Relaxed structures: ZrTaC2

One point defect at a time was put into ZrTaC2: Ta-on-Zr antisite; Ta vacancy; Zr-on-Ta antisite. The perfect cell has 32 atoms. Its lattice was held, and the atoms relaxed.

A neutral Ta-on-Zr antisite in ZrTaC2 (P4/mmm), 32-atom cell, relaxed in PBE (Quantum ESPRESSO):
{"group": "I4/mmm", "cell": {"a": 9.178, "c": 9.123}, "sites": [["C", "4d", 0, 0.5, 0.25], ["C", "4e", 0, 0, 0.2457], ["C", "8f", 0.25, 0.25, 0.25], ["C", "8i", 0, 0.2448, 0], ["C", "8j", 0, 0.2503, 0.5], ["Ta", "2a", 0, 0, 0], ["Ta", "16n", 0, 0.2494, 0.2503], ["Zr", "2b", 0, 0, 0.5], ["Zr", "4c", 0, 0.5, 0], ["Zr", "8h", 0.2494, 0.2494, 0]]}

A neutral Ta vacancy in ZrTaC2 (P4/mmm), 32-atom cell, relaxed in PBE (Quantum ESPRESSO):
{"group": "I4/mmm", "cell": {"a": 9.178, "c": 9.123}, "sites": [["C", "4d", 0, 0.5, 0.25], ["C", "4e", 0, 0, 0.2668], ["C", "8f", 0.25, 0.25, 0.25], ["C", "8i", 0, 0.2611, 0], ["C", "8j", 0, 0.2519, 0.5], ["Ta", "2b", 0, 0, 0.5], ["Ta", "4c", 0, 0.5, 0], ["Ta", "8h", 0.2471, 0.2471, 0], ["Zr", "16n", 0, 0.2472, 0.2478]]}

A neutral Zr-on-Ta antisite in ZrTaC2 (P4/mmm), 32-atom cell, relaxed in PBE (Quantum ESPRESSO):
{"group": "I4/mmm", "cell": {"a": 9.178, "c": 9.123}, "sites": [["C", "4d", 0, 0.5, 0.25], ["C", "4e", 0, 0, 0.256], ["C", "8f", 0.25, 0.25, 0.25], ["C", "8i", 0, 0.255, 0], ["C", "8j", 0, 0.2502, 0.5], ["Ta", "2b", 0, 0, 0.5], ["Ta", "4c", 0, 0.5, 0], ["Ta", "8h", 0.2499, 0.2499, 0], ["Zr", "2a", 0, 0, 0], ["Zr", "16n", 0, 0.2503, 0.2506]]}
